Relaxed structures: LaLuO3

Biaxial strain was applied to LaLuO3 in the (0001) plane. Positive strain is tensile. Indices refer to the conventional cell of the ordered crystal (P3m1). The atoms and the rest of the lattice relaxed, so that the only stress is the imposed one.

LaLuO3 (P3m1), relaxed in WC (GPAW):
{"group": "P3m1", "cell": {"a": 3.751, "c": 5.881}, "sites": [["La", "1c", "2/3", "1/3", 0.2248], ["Lu", "1a", 0, 0, 0.7347], ["O", "1a", 0, 0, 0.3707], ["O", "1b", "1/3", "2/3", 0.9973], ["O", "1c", "2/3", "1/3", 0.6723]]}

LaLuO3 (P3m1), -2% biaxial strain in the (0001) plane, relaxed in PBEsol (VASP):
{"group": "P3m1", "cell": {"a": 3.673, "c": 6.009}, "sites": [["La", "1c", "2/3", "1/3", 0.2269], ["Lu", "1a", 0, 0, 0.7358], ["O", "1a", 0, 0, 0.3742], ["O", "1b", "1/3", "2/3", 0.9957], ["O", "1c", "2/3", "1/3", 0.6674]]}

LaLuO3 (P3m1), -2% biaxial strain in the (0001) plane, relaxed in WC (GPAW):
{"group": "P3m1", "cell": {"a": 3.676, "c": 6.018}, "sites": [["La", "1c", "2/3", "1/3", 0.2262], ["Lu", "1a", 0, 0, 0.7354], ["O", "1a", 0, 0, 0.3748], ["O", "1b", "1/3", "2/3", 0.9953], ["O", "1c", "2/3", "1/3", 0.6683]]}

LaLuO3 (P3m1), -2% biaxial strain in the (0001) plane, relaxed in r2SCAN (VASP):
{"group": "P3m1", "cell": {"a": 3.691, "c": 6.081}, "sites": [["La", "1c", "2/3", "1/3", 0.2273], ["Lu", "1a", 0, 0, 0.7347], ["O", "1a", 0, 0, 0.3747], ["O", "1b", "1/3", "2/3", 0.9953], ["O", "1c", "2/3", "1/3", 0.668]]}

LaLuO3 (P3m1), -1% biaxial strain in the (0001) plane, relaxed in PBEsol (VASP):
{"group": "P3m1", "cell": {"a": 3.71, "c": 5.942}, "sites": [["La", "1c", "2/3", "1/3", 0.226], ["Lu", "1a", 0, 0, 0.7352], ["O", "1a", 0, 0, 0.3722], ["O", "1b", "1/3", "2/3", 0.9969], ["O", "1c", "2/3", "1/3", 0.6696]]}

LaLuO3 (P3m1), -1% biaxial strain in the (0001) plane, relaxed in WC (GPAW):
{"group": "P3m1", "cell": {"a": 3.713, "c": 5.949}, "sites": [["La", "1c", "2/3", "1/3", 0.2255], ["Lu", "1a", 0, 0, 0.7349], ["O", "1a", 0, 0, 0.3728], ["O", "1b", "1/3", "2/3", 0.9964], ["O", "1c", "2/3", "1/3", 0.6704]]}

LaLuO3 (P3m1), -1% biaxial strain in the (0001) plane, relaxed in r2SCAN (VASP):
{"group": "P3m1", "cell": {"a": 3.728, "c": 6.013}, "sites": [["La", "1c", "2/3", "1/3", 0.2269], ["Lu", "1a", 0, 0, 0.7345], ["O", "1a", 0, 0, 0.3728], ["O", "1b", "1/3", "2/3", 0.9961], ["O", "1c", "2/3", "1/3", 0.6697]]}

LaLuO3 (P3m1), +1% biaxial strain in the (0001) plane, relaxed in PBEsol (VASP):
{"group": "P3m1", "cell": {"a": 3.785, "c": 5.804}, "sites": [["La", "1c", "2/3", "1/3", 0.2249], ["Lu", "1a", 0, 0, 0.7351], ["O", "1a", 0, 0, 0.3681], ["O", "1b", "1/3", "2/3", 0.9985], ["O", "1c", "2/3", "1/3", 0.6734]]}

LaLuO3 (P3m1), +1% biaxial strain in the (0001) plane, relaxed in WC (GPAW):
{"group": "P3m1", "cell": {"a": 3.788, "c": 5.811}, "sites": [["La", "1c", "2/3", "1/3", 0.2242], ["Lu", "1a", 0, 0, 0.7348], ["O", "1a", 0, 0, 0.3686], ["O", "1b", "1/3", "2/3", 0.998], ["O", "1c", "2/3", "1/3", 0.6743]]}

LaLuO3 (P3m1), +1% biaxial strain in the (0001) plane, relaxed in r2SCAN (VASP):
{"group": "P3m1", "cell": {"a": 3.804, "c": 5.878}, "sites": [["La", "1c", "2/3", "1/3", 0.2261], ["Lu", "1a", 0, 0, 0.7349], ["O", "1a", 0, 0, 0.3691], ["O", "1b", "1/3", "2/3", 0.9971], ["O", "1c", "2/3", "1/3", 0.6727]]}

LaLuO3 (P3m1), +2% biaxial strain in the (0001) plane, relaxed in PBEsol (VASP):
{"group": "P3m1", "cell": {"a": 3.823, "c": 5.735}, "sites": [["La", "1c", "2/3", "1/3", 0.2242], ["Lu", "1a", 0, 0, 0.7354], ["O", "1a", 0, 0, 0.366], ["O", "1b", "1/3", "2/3", 0.9991], ["O", "1c", "2/3", "1/3", 0.6754]]}

LaLuO3 (P3m1), +2% biaxial strain in the (0001) plane, relaxed in WC (GPAW):
{"group": "P3m1", "cell": {"a": 3.826, "c": 5.741}, "sites": [["La", "1c", "2/3", "1/3", 0.2236], ["Lu", "1a", 0, 0, 0.7351], ["O", "1a", 0, 0, 0.3665], ["O", "1b", "1/3", "2/3", 0.9985], ["O", "1c", "2/3", "1/3", 0.6762]]}

LaLuO3 (P3m1), +2% biaxial strain in the (0001) plane, relaxed in r2SCAN (VASP):
{"group": "P3m1", "cell": {"a": 3.841, "c": 5.812}, "sites": [["La", "1c", "2/3", "1/3", 0.2255], ["Lu", "1a", 0, 0, 0.7351], ["O", "1a", 0, 0, 0.3672], ["O", "1b", "1/3", "2/3", 0.9977], ["O", "1c", "2/3", "1/3", 0.6745]]}

LaLuO3 (P3m1), +2% biaxial strain in the (0001) plane, other dimensions held, relaxed in PBEsol (VASP):
{"group": "P3m1", "cell": {"a": 3.823, "c": 5.873}, "sites": [["La", "1c", "2/3", "1/3", 0.2247], ["Lu", "1a", 0, 0, 0.7317], ["O", "1a", 0, 0, 0.3682], ["O", "1b", "1/3", "2/3", 0.0017], ["O", "1c", "2/3", "1/3", 0.6737]]}

LaLuO3 (P3m1), +2% biaxial strain in the (0001) plane, other dimensions held, relaxed in WC (GPAW):
{"group": "P3m1", "cell": {"a": 3.826, "c": 5.881}, "sites": [["La", "1c", "2/3", "1/3", 0.2239], ["Lu", "1a", 0, 0, 0.7313], ["O", "1a", 0, 0, 0.3687], ["O", "1b", "1/3", "2/3", 0.0014], ["O", "1c", "2/3", "1/3", 0.6747]]}

LaLuO3 (P3m1), +2% biaxial strain in the (0001) plane, other dimensions held, relaxed in r2SCAN (VASP):
{"group": "P3m1", "cell": {"a": 3.841, "c": 5.947}, "sites": [["La", "1c", "2/3", "1/3", 0.2261], ["Lu", "1a", 0, 0, 0.7321], ["O", "1a", 0, 0, 0.3693], ["O", "1b", "1/3", "2/3", 0.9998], ["O", "1c", "2/3", "1/3", 0.6728]]}
